Computed properties of Pb7Ge4Si (P3m1)

Pb7Ge4Si was derived from Sn7Ge4Si (P3m1; itself made from Sn by substitution) by replacing Sn by Pb.

How was it computed?
We optimised the atoms and lattice with plane-wave r2SCAN in our DFT code, keeping the symmetry. For comparison we relaxed it with the hybrid HSE06 (our DFT code) and PBEsol (our DFT code).

Computing times, on virtual CPUs of a shared AMD EPYC server
Method | k-points | One run
r2SCAN (our DFT code) | 8×8×2 | 2.1 min on 1 CPU
PBEsol (our DFT code) | 8×8×2 | 68 s on 1 CPU
OFR2 (VASP) | 8×8×2 | not given
r2SCAN+SOC (our DFT code) | 8×8×2 | 87 s on 4 CPUs
HSE06 (our DFT code) | 8×8×2 | 86 s on 12 CPUs
HSEsol+SOC (our DFT code) | 8×8×2 | 9.3 min on 16 CPUs
One run is the wall time to compute the 12-atom cell from scratch, at fixed geometry with those k-points, plus any analysis of its bands, orbitals and charges, which differs between methods.

A machine-learned potential finds that this structure, once disturbed, distorts and gains at least 55 meV per atom. HSE06 tends to make a metal's bands too wide and its moments too large, so a GGA is often nearer to measurement. The density of states is a broadened average over interpolated bands, and can be 20% or more from the value at the Fermi level itself.

Where are the atoms?
The crystal is trigonal, P3m1 (No. 156), with a = 4.283 Å, c = 24.994 Å. Its sites are Si 1c (2/3, 1/3, 0.4794); Ge 1b (1/3, 2/3, 0.4520), 1a (0, 0, 0.6291), 1b (1/3, 2/3, 0.7803), 1c (2/3, 1/3, 0.9314); Pb 1c (2/3, 1/3, 0.0398), 1a (0, 0, 0.1147), 1a (0, 0, 0.2668), 1b (1/3, 2/3, 0.3416), 1c (2/3, 1/3, 0.5874), 1a (0, 0, 0.7381), 1b (1/3, 2/3, 0.8894).

What does the calculation predict?
Method | Formation energy (eV/atom) | Volume per atom (Å³) | Density of states within 0.4 eV of E_F (states/eV per atom) | Highest phonon at Γ (cm⁻¹)
r2SCAN | 0.303 | 33.09 | 0.33 | 306
HSE06 | 0.346 | 33.04 | 0.27 | n/a
PBEsol | 0.358 | 31.94 | 0.40 | 321

It has no band gap in r2SCAN. It has none in HSE06 or HSEsol+SOC either.

What is known of its stability?
At 0 K, r2SCAN finds no imaginary vibration at the zone centre, though PBEsol finds a vibration that is very soft or unstable. In r2SCAN it is unstable against its elements.